Relaxed structures: GaAs5Se6Te3

Biaxial strain was applied to GaAs5Se6Te3 in the (0001) plane. Positive strain is tensile. Indices refer to the conventional cell of the ordered crystal (P3m1). The atoms and the rest of the lattice relaxed, so that the only stress is the imposed one.

GaAs5Se6Te3 (P3m1), relaxed in r2SCAN+D3(BJ) (VASP):
{"group": "P3m1", "cell": {"a": 3.858, "c": 28.243}, "sites": [["As", "1a", 0, 0, 0.401], ["As", "1a", 0, 0, 0.5999], ["As", "1b", "1/3", "2/3", 0.265], ["As", "1c", "2/3", "1/3", 0.7357], ["As", "1c", "2/3", "1/3", 0.9328], ["Ga", "1b", "1/3", "2/3", 0.0683], ["Se", "1a", 0, 0, 0.215], ["Se", "1a", 0, 0, 0.786], ["Se", "1b", "1/3", "2/3", 0.4514], ["Se", "1b", "1/3", "2/3", 0.8832], ["Se", "1c", "2/3", "1/3", 0.1107], ["Se", "1c", "2/3", "1/3", 0.5497], ["Te", "1a", 0, 0, 0], ["Te", "1b", "1/3", "2/3", 0.6679], ["Te", "1c", "2/3", "1/3", 0.3332]]}

GaAs5Se6Te3 (P3m1), relaxed in rev-vdW-DF2 (Quantum ESPRESSO):
{"group": "P3m1", "cell": {"a": 3.909, "c": 27.769}, "sites": [["As", "1a", 0, 0, 0.4032], ["As", "1a", 0, 0, 0.5984], ["As", "1b", "1/3", "2/3", 0.2635], ["As", "1c", "2/3", "1/3", 0.7378], ["As", "1c", "2/3", "1/3", 0.9306], ["Ga", "1b", "1/3", "2/3", 0.0696], ["Se", "1a", 0, 0, 0.2121], ["Se", "1a", 0, 0, 0.7897], ["Se", "1b", "1/3", "2/3", 0.4551], ["Se", "1b", "1/3", "2/3", 0.8791], ["Se", "1c", "2/3", "1/3", 0.1136], ["Se", "1c", "2/3", "1/3", 0.5466], ["Te", "1a", 0, 0, 0.9993], ["Te", "1b", "1/3", "2/3", 0.668], ["Te", "1c", "2/3", "1/3", 0.3336]]}

GaAs5Se6Te3 (P3m1), -3% biaxial strain in the (0001) plane, relaxed in r2SCAN+D3(BJ) (VASP):
{"group": "P3m1", "cell": {"a": 3.742, "c": 29.12}, "sites": [["As", "1a", 0, 0, 0.3998], ["As", "1a", 0, 0, 0.6005], ["As", "1b", "1/3", "2/3", 0.2651], ["As", "1c", "2/3", "1/3", 0.7351], ["As", "1c", "2/3", "1/3", 0.9342], ["Ga", "1b", "1/3", "2/3", 0.0681], ["Se", "1a", 0, 0, 0.2151], ["Se", "1a", 0, 0, 0.7853], ["Se", "1b", "1/3", "2/3", 0.45], ["Se", "1b", "1/3", "2/3", 0.8843], ["Se", "1c", "2/3", "1/3", 0.1106], ["Se", "1c", "2/3", "1/3", 0.5504], ["Te", "1a", 0, 0, 0.0011], ["Te", "1b", "1/3", "2/3", 0.6678], ["Te", "1c", "2/3", "1/3", 0.3326]]}

GaAs5Se6Te3 (P3m1), -3% biaxial strain in the (0001) plane, relaxed in rev-vdW-DF2 (Quantum ESPRESSO):
{"group": "P3m1", "cell": {"a": 3.792, "c": 28.766}, "sites": [["As", "1a", 0, 0, 0.402], ["As", "1a", 0, 0, 0.5992], ["As", "1b", "1/3", "2/3", 0.2641], ["As", "1c", "2/3", "1/3", 0.7369], ["As", "1c", "2/3", "1/3", 0.9319], ["Ga", "1b", "1/3", "2/3", 0.0691], ["Se", "1a", 0, 0, 0.213], ["Se", "1a", 0, 0, 0.7885], ["Se", "1b", "1/3", "2/3", 0.4536], ["Se", "1b", "1/3", "2/3", 0.8803], ["Se", "1c", "2/3", "1/3", 0.1128], ["Se", "1c", "2/3", "1/3", 0.5476], ["Te", "1a", 0, 0, 0.9999], ["Te", "1b", "1/3", "2/3", 0.6678], ["Te", "1c", "2/3", "1/3", 0.3334]]}

GaAs5Se6Te3 (P3m1), -1.5% biaxial strain in the (0001) plane, relaxed in r2SCAN+D3(BJ) (VASP):
{"group": "P3m1", "cell": {"a": 3.8, "c": 28.696}, "sites": [["As", "1a", 0, 0, 0.4004], ["As", "1a", 0, 0, 0.6002], ["As", "1b", "1/3", "2/3", 0.2652], ["As", "1c", "2/3", "1/3", 0.7353], ["As", "1c", "2/3", "1/3", 0.9335], ["Ga", "1b", "1/3", "2/3", 0.0681], ["Se", "1a", 0, 0, 0.2152], ["Se", "1a", 0, 0, 0.7855], ["Se", "1b", "1/3", "2/3", 0.4507], ["Se", "1b", "1/3", "2/3", 0.8838], ["Se", "1c", "2/3", "1/3", 0.1106], ["Se", "1c", "2/3", "1/3", 0.5501], ["Te", "1a", 0, 0, 0.0006], ["Te", "1b", "1/3", "2/3", 0.6678], ["Te", "1c", "2/3", "1/3", 0.333]]}

GaAs5Se6Te3 (P3m1), -1.5% biaxial strain in the (0001) plane, relaxed in rev-vdW-DF2 (Quantum ESPRESSO):
{"group": "P3m1", "cell": {"a": 3.851, "c": 28.264}, "sites": [["As", "1a", 0, 0, 0.4026], ["As", "1a", 0, 0, 0.5989], ["As", "1b", "1/3", "2/3", 0.2638], ["As", "1c", "2/3", "1/3", 0.7375], ["As", "1c", "2/3", "1/3", 0.9311], ["Ga", "1b", "1/3", "2/3", 0.0691], ["Se", "1a", 0, 0, 0.2126], ["Se", "1a", 0, 0, 0.7892], ["Se", "1b", "1/3", "2/3", 0.4544], ["Se", "1b", "1/3", "2/3", 0.8795], ["Se", "1c", "2/3", "1/3", 0.1129], ["Se", "1c", "2/3", "1/3", 0.5473], ["Te", "1a", 0, 0, 0.9995], ["Te", "1b", "1/3", "2/3", 0.6681], ["Te", "1c", "2/3", "1/3", 0.3335]]}

GaAs5Se6Te3 (P3m1), +1.5% biaxial strain in the (0001) plane, relaxed in r2SCAN+D3(BJ) (VASP):
{"group": "P3m1", "cell": {"a": 3.916, "c": 27.752}, "sites": [["As", "1a", 0, 0, 0.4018], ["As", "1a", 0, 0, 0.5994], ["As", "1b", "1/3", "2/3", 0.2648], ["As", "1c", "2/3", "1/3", 0.7362], ["As", "1c", "2/3", "1/3", 0.932], ["Ga", "1b", "1/3", "2/3", 0.0685], ["Se", "1a", 0, 0, 0.2147], ["Se", "1a", 0, 0, 0.7866], ["Se", "1b", "1/3", "2/3", 0.4524], ["Se", "1b", "1/3", "2/3", 0.8825], ["Se", "1c", "2/3", "1/3", 0.111], ["Se", "1c", "2/3", "1/3", 0.5491], ["Te", "1a", 0, 0, 0.9995], ["Te", "1b", "1/3", "2/3", 0.6679], ["Te", "1c", "2/3", "1/3", 0.3336]]}

GaAs5Se6Te3 (P3m1), +1.5% biaxial strain in the (0001) plane, relaxed in rev-vdW-DF2 (Quantum ESPRESSO):
{"group": "P3m1", "cell": {"a": 3.968, "c": 27.258}, "sites": [["As", "1a", 0, 0, 0.4035], ["As", "1a", 0, 0, 0.5979], ["As", "1b", "1/3", "2/3", 0.2628], ["As", "1c", "2/3", "1/3", 0.7383], ["As", "1c", "2/3", "1/3", 0.9302], ["Ga", "1b", "1/3", "2/3", 0.0703], ["Se", "1a", 0, 0, 0.2113], ["Se", "1a", 0, 0, 0.7904], ["Se", "1b", "1/3", "2/3", 0.4556], ["Se", "1b", "1/3", "2/3", 0.8788], ["Se", "1c", "2/3", "1/3", 0.1144], ["Se", "1c", "2/3", "1/3", 0.546], ["Te", "1a", 0, 0, 0.9992], ["Te", "1b", "1/3", "2/3", 0.668], ["Te", "1c", "2/3", "1/3", 0.3334]]}

GaAs5Se6Te3 (P3m1), +3% biaxial strain in the (0001) plane, relaxed in r2SCAN+D3(BJ) (VASP):
{"group": "P3m1", "cell": {"a": 3.974, "c": 27.23}, "sites": [["As", "1a", 0, 0, 0.4024], ["As", "1a", 0, 0, 0.5988], ["As", "1b", "1/3", "2/3", 0.2643], ["As", "1c", "2/3", "1/3", 0.7367], ["As", "1c", "2/3", "1/3", 0.9315], ["Ga", "1b", "1/3", "2/3", 0.0693], ["Se", "1a", 0, 0, 0.2141], ["Se", "1a", 0, 0, 0.7873], ["Se", "1b", "1/3", "2/3", 0.4531], ["Se", "1b", "1/3", "2/3", 0.8821], ["Se", "1c", "2/3", "1/3", 0.1117], ["Se", "1c", "2/3", "1/3", 0.5483], ["Te", "1a", 0, 0, 0.9993], ["Te", "1b", "1/3", "2/3", 0.6678], ["Te", "1c", "2/3", "1/3", 0.3336]]}

GaAs5Se6Te3 (P3m1), +3% biaxial strain in the (0001) plane, relaxed in rev-vdW-DF2 (Quantum ESPRESSO):
{"group": "P3m1", "cell": {"a": 4.027, "c": 26.734}, "sites": [["As", "1a", 0, 0, 0.4038], ["As", "1a", 0, 0, 0.5974], ["As", "1b", "1/3", "2/3", 0.262], ["As", "1c", "2/3", "1/3", 0.7389], ["As", "1c", "2/3", "1/3", 0.9297], ["Ga", "1b", "1/3", "2/3", 0.071], ["Se", "1a", 0, 0, 0.2104], ["Se", "1a", 0, 0, 0.7912], ["Se", "1b", "1/3", "2/3", 0.4561], ["Se", "1b", "1/3", "2/3", 0.8784], ["Se", "1c", "2/3", "1/3", 0.1151], ["Se", "1c", "2/3", "1/3", 0.5454], ["Te", "1a", 0, 0, 0.999], ["Te", "1b", "1/3", "2/3", 0.6682], ["Te", "1c", "2/3", "1/3", 0.3332]]}

GaAs5Se6Te3 (P3m1), +3% biaxial strain in the (0001) plane, other dimensions held, relaxed in r2SCAN+D3(BJ) (VASP):
{"group": "P3m1", "cell": {"a": 3.974, "c": 28.234}, "sites": [["As", "1a", 0, 0, 0.4011], ["As", "1a", 0, 0, 0.6004], ["As", "1b", "1/3", "2/3", 0.2667], ["As", "1c", "2/3", "1/3", 0.7346], ["As", "1c", "2/3", "1/3", 0.9328], ["Ga", "1b", "1/3", "2/3", 0.0671], ["Se", "1a", 0, 0, 0.218], ["Se", "1a", 0, 0, 0.7836], ["Se", "1b", "1/3", "2/3", 0.4502], ["Se", "1b", "1/3", "2/3", 0.8851], ["Se", "1c", "2/3", "1/3", 0.1083], ["Se", "1c", "2/3", "1/3", 0.5515], ["Te", "1a", 0, 0, 0.9989], ["Te", "1b", "1/3", "2/3", 0.6675], ["Te", "1c", "2/3", "1/3", 0.3341]]}

GaAs5Se6Te3 (P3m1), +3% biaxial strain in the (0001) plane, other dimensions held, relaxed in rev-vdW-DF2 (Quantum ESPRESSO):
{"group": "P3m1", "cell": {"a": 4.027, "c": 27.769}, "sites": [["As", "1a", 0, 0, 0.4035], ["As", "1a", 0, 0, 0.5996], ["As", "1b", "1/3", "2/3", 0.2653], ["As", "1c", "2/3", "1/3", 0.7375], ["As", "1c", "2/3", "1/3", 0.9296], ["Ga", "1b", "1/3", "2/3", 0.0675], ["Se", "1a", 0, 0, 0.2153], ["Se", "1a", 0, 0, 0.788], ["Se", "1b", "1/3", "2/3", 0.454], ["Se", "1b", "1/3", "2/3", 0.88], ["Se", "1c", "2/3", "1/3", 0.1102], ["Se", "1c", "2/3", "1/3", 0.5493], ["Te", "1a", 0, 0, 0.9971], ["Te", "1b", "1/3", "2/3", 0.6685], ["Te", "1c", "2/3", "1/3", 0.3346]]}
